Relaxed structures: CdGa2O4

In CdGa2O4, one Ga atom in 8 was replaced by In or Pb. All runs used one cell of 28 atoms, in which the atoms and the lattice relaxed.

In substituting for Ga in CdGa2O4 (Fd-3m), 1 in 8, relaxed in PBE (VASP):
{"group": "P2/m", "cell": {"a": 6.277, "b": 6.212, "c": 8.808, "beta": 90.87}, "sites": [["Cd", "2m", 0.2505, 0, 0.6225], ["Cd", "2n", 0.2537, 0.5, 0.871], ["Ga", "1a", 0, 0, 0], ["Ga", "1f", 0, 0.5, 0.5], ["Ga", "1h", 0.5, 0.5, 0.5], ["Ga", "4o", 0.2421, 0.2509, 0.2545], ["In", "1d", 0.5, 0, 0], ["O", "2m", 0.0293, 0, 0.2333], ["O", "2m", 0.4509, 0, 0.2478], ["O", "2n", 0.0317, 0.5, 0.2719], ["O", "2n", 0.46, 0.5, 0.2686], ["O", "4o", 0.2341, 0.2238, 0.0236], ["O", "4o", 0.249, 0.2883, 0.4836]]}

Pb substituting for Ga in CdGa2O4 (Fd-3m), 1 in 8, relaxed in PBE (VASP):
{"group": "P2/m", "cell": {"a": 6.349, "b": 6.233, "c": 8.859, "beta": 91.64}, "sites": [["Cd", "2m", 0.2517, 0, 0.6218], ["Cd", "2n", 0.258, 0.5, 0.8683], ["Ga", "1a", 0, 0, 0], ["Ga", "1f", 0, 0.5, 0.5], ["Ga", "1h", 0.5, 0.5, 0.5], ["Ga", "4o", 0.2354, 0.2519, 0.2587], ["O", "2m", 0.0239, 0, 0.2334], ["O", "2m", 0.4398, 0, 0.2591], ["O", "2n", 0.028, 0.5, 0.2744], ["O", "2n", 0.4567, 0.5, 0.2697], ["O", "4o", 0.2225, 0.2311, 0.0277], ["O", "4o", 0.248, 0.2899, 0.4851], ["Pb", "1d", 0.5, 0, 0]]}
